Computed properties of Ba2Ca2Mg3Cd (Fmmm)

Ba2Ca2Mg3Cd was modelled from BaMg (Pmma) by replacing 25% of the Mg by Cd in an ordered pattern, then making a 1 + 1 superlattice of Ba and Ca (110) planes.

Structure relaxed by r2SCAN in our DFT code. Relaxed separately: the hybrid HSE06 (our DFT code), PBEsol (our DFT code) and the machine-learned potential PET-OMat-S.

Computing times, on virtual CPUs of a shared Intel Xeon server
Method | k-points | One run
r2SCAN (our DFT code) | 7×7×7 | 1.6 min on 2 CPUs
r2SCAN (VASP) | 7×7×7 | not given
PBEsol (our DFT code) | 7×7×7 | 1.8 min on 1 CPU
mBEEF (VASP) | 7×7×7 | not given
r2SCAN+SOC (our DFT code) | 7×7×7 | 1.7 min on 6 CPUs
HSE06 (our DFT code) | 7×7×7 | 2.1 min on 12 CPUs
PET-OMat-S | n/a | under 1 s on 1 CPU
One run is the wall time to compute the 8-atom cell from scratch, at fixed geometry with those k-points, plus any analysis of its bands, orbitals and charges, which differs between methods.

HSE06 tends to make a metal's bands too wide and its moments too large, so a GGA is often nearer to measurement. The density of states is a broadened average over interpolated bands, and can be 20% or more from the value at the Fermi level itself.

{"space_group": "Fmmm (No. 69)", "abc_angstrom": [7.982, 11.867, 11.927], "angles": [90, 90, 90], "sites": [["Cd", "4b", 0, 0, 0.5], ["Mg", "8c", 0, 0.25, 0.25], ["Mg", "4a", 0, 0, 0], ["Ca", "8d", 0.25, 0, 0.25], ["Ba", "8e", 0.25, 0.25, 0]]}

Property | r2SCAN | HSE06 | PBEsol | PET-OMat-S
Formation energy (eV/atom) | −0.081 | −0.083 | −0.098 | −0.082
Volume per atom (Å³) | 35.31 | 35.97 | 33.51 | 35.42
Bulk modulus (GPa) | n/a | n/a | n/a | 20
Density of states within 0.4 eV of E_F (states/eV per atom) | 0.82 | 0.74 | 0.85 | n/a

It has no band gap in r2SCAN. It has none in HSE06 either. Local-orbital optB88-vdW in the program CP2K has no result, as it failed a test of convergence.

At 0 K, PET-OMat-S finds no imaginary vibration in a supercell of 64 atoms.